Relaxed structures: Pd3Au2Ga2

In Pd3Au2Ga2, every Pd atom was replaced by Ni or Pt. Each began in the structure of Pd3Au2Ga2, and the atoms and the lattice relaxed within its symmetry.

Pd3Au2Ga2 (C2/m), relaxed in PBEsol (our DFT code):
{"group": "C2/m", "cell": {"a": 7.456, "b": 4.323, "c": 7.231, "beta": 110.14}, "sites": [["Au", "4i", 0.1345, 0, 0.4031], ["Ga", "4i", 0.0978, 0.5, 0.791], ["Pd", "2a", 0, 0, 0], ["Pd", "4i", 0.227, 0.5, 0.1818]]}

Pd3Au2Ga2 (C2/m), relaxed in BEEF-vdW (VASP):
{"group": "C2/m", "cell": {"a": 7.603, "b": 4.432, "c": 7.525, "beta": 109.69}, "sites": [["Au", "4i", 0.1342, 0, 0.4015], ["Ga", "4i", 0.1048, 0.5, 0.8072], ["Pd", "2a", 0, 0, 0], ["Pd", "4i", 0.2282, 0.5, 0.1887]]}

Pd3Au2Ga2 (C2/m), relaxed in HISS (our DFT code):
{"group": "C2/m", "cell": {"a": 7.512, "b": 4.322, "c": 7.338, "beta": 110.19}, "sites": [["Au", "4i", 0.1338, 0, 0.4025], ["Ga", "4i", 0.0989, 0.5, 0.7981], ["Pd", "2a", 0, 0, 0], ["Pd", "4i", 0.2278, 0.5, 0.1829]]}

Ni3Au2Ga2 (started in R-3m), relaxed in BEEF-vdW (VASP):
{"group": "C2/m", "cell": {"a": 7.201, "b": 4.161, "c": 7.287, "beta": 109.24}, "sites": [["Au", "4i", 0.1295, 0, 0.3886], ["Ga", "4i", 0.1123, 0.5, 0.8364], ["Ni", "2a", 0, 0, 0], ["Ni", "4i", 0.2322, 0.5, 0.1969]]}

Ni3Au2Ga2 (started in R-3m), relaxed in r2SCAN (our DFT code):
{"group": "C2/m", "cell": {"a": 7.067, "b": 4.083, "c": 7.146, "beta": 109.25}, "sites": [["Au", "4i", 0.1294, 0, 0.3883], ["Ga", "4i", 0.1128, 0.5, 0.8385], ["Ni", "2a", 0, 0, 0], ["Ni", "4i", 0.2336, 0.5, 0.2006]]}

Pt3Au2Ga2 (started in R-3m), relaxed in BEEF-vdW (VASP):
{"group": "C2/m", "cell": {"a": 7.596, "b": 4.374, "c": 7.775, "beta": 109.07}, "sites": [["Au", "4i", 0.134, 0, 0.4036], ["Ga", "4i", 0.1111, 0.5, 0.8339], ["Pt", "2a", 0, 0, 0], ["Pt", "4i", 0.2342, 0.5, 0.2027]]}

Pt3Au2Ga2 (R-3m), relaxed in HISS (our DFT code):
{"group": "R-3m", "cell": {"a": 4.307, "c": 21.388}, "sites": [["Au", "6c", 0, 0, 0.1345], ["Ga", "6c", 0, 0, 0.3914], ["Pt", "3a", 0, 0, 0], ["Pt", "6c", 0, 0, 0.2671]]}

Pt3Au2Ga2 (started in R-3m), relaxed in HSE06 (our DFT code):
{"group": "C2/m", "cell": {"a": 7.485, "b": 4.321, "c": 7.573, "beta": 109.28}, "sites": [["Au", "4i", 0.1349, 0, 0.4036], ["Ga", "4i", 0.1088, 0.5, 0.8268], ["Pt", "2a", 0, 0, 0], ["Pt", "4i", 0.2337, 0.5, 0.2007]]}

Ni3Au2Ga2 (C2/m), held on the lattice of Pd3Au2Ga2, relaxed in PBEsol (our DFT code):
{"group": "C2/m", "cell": {"a": 7.456, "b": 4.323, "c": 7.231, "beta": 110.14}, "sites": [["Au", "4i", 0.1292, 0, 0.3869], ["Ga", "4i", 0.1119, 0.5, 0.8343], ["Ni", "2a", 0, 0, 0], ["Ni", "4i", 0.2334, 0.5, 0.2007]]}

Ni3Au2Ga2 (C2/m), held on the lattice of Pd3Au2Ga2, relaxed in BEEF-vdW (VASP):
{"group": "C2/m", "cell": {"a": 7.613, "b": 4.429, "c": 7.523, "beta": 109.69}, "sites": [["Au", "4i", 0.1287, 0, 0.384], ["Ga", "4i", 0.1146, 0.5, 0.8423], ["Ni", "2a", 0, 0, 0], ["Ni", "4i", 0.2323, 0.5, 0.1975]]}

Ni3Au2Ga2 (C2/m), held on the lattice of Pd3Au2Ga2, relaxed in r2SCAN (our DFT code):
{"group": "C2/m", "cell": {"a": 7.481, "b": 4.338, "c": 7.364, "beta": 109.77}, "sites": [["Au", "4i", 0.1284, 0, 0.3837], ["Ga", "4i", 0.1147, 0.5, 0.8432], ["Ni", "2a", 0, 0, 0], ["Ni", "4i", 0.2338, 0.5, 0.2016]]}

Ni3Au2Ga2 (C2/m), held on the lattice of Pd3Au2Ga2, relaxed in HSE06 (our DFT code):
{"group": "C2/m", "cell": {"a": 7.515, "b": 4.345, "c": 7.351, "beta": 110.26}, "sites": [["Au", "4i", 0.1278, 0, 0.3851], ["Ga", "4i", 0.1134, 0.5, 0.8361], ["Ni", "2a", 0, 0, 0], ["Ni", "4i", 0.2292, 0.5, 0.1926]]}
